Trigonal SnGe5C2 from first principles

The starting structure is that of Ge (P6_3/mmc), with 1/8 of the Ge replaced by Sn and 1/4 of the Ge replaced by C in one ordered arrangement.

VASP relaxed the cell in rev-vdW-DF2, with PBE PAW potentials (C, Ge_d, Sn_d), a 520 eV cutoff, Gaussian smearing of 0.1 eV.

Computing times, on virtual CPUs of a shared server
Method | k-points | One run
rev-vdW-DF2 (VASP) | 11×11×1 | not given
r2SCAN (GPAW) | 11×11×1 | 5.4 min on 6 CPUs
One run is the wall time to compute the 16-atom cell from scratch, at fixed geometry with those k-points, plus any analysis of its bands, orbitals and charges, which differs between methods.

A machine-learned potential finds that this structure, once disturbed, distorts and gains at least 26 meV per atom. The density of states is a broadened average over interpolated bands, and can be 20% or more from the value at the Fermi level itself. The formation energy's elemental references include diamond-cubic C.

The crystal is trigonal (P3m1). Its primitive cell in fractional coordinates:
a, b, c = 3.504, 3.504, 27.657 Å; α, β, γ = 90°, 90°, 120°
C 0 0 0.2423
C 0.6667 0.3333 0.3364
C 0 0 0.6673
C 0.3333 0.6667 0.5729
Ge 0 0 0.314
Ge 0 0 0.45
Ge 0 0 0.0824
Ge 0.3333 0.6667 0.2191
Ge 0.6667 0.3333 0.4088
Ge 0.3333 0.6667 0.1297
Ge 0 0 0.74
Ge 0.3333 0.6667 0.6454
Ge 0.6667 0.3333 0.7867
Ge 0.6667 0.3333 0.8777
Sn 0 0 0.9821
Sn 0 0 0.5452

Property | rev-vdW-DF2
Formation energy (eV/atom) | 0.516
Volume per atom (Å³) | 18.38
Density of states within 0.4 eV of E_F (states/eV per atom) | 0.18

It has no band gap in rev-vdW-DF2. Local-orbital vdW-DF in the program SIESTA disagrees on the volume per atom, giving 20.50 Å³. The tight-binding model GFN1-xTB has no result, as it relaxes the crystal to another structure.

In rev-vdW-DF2 it is unstable against its elements.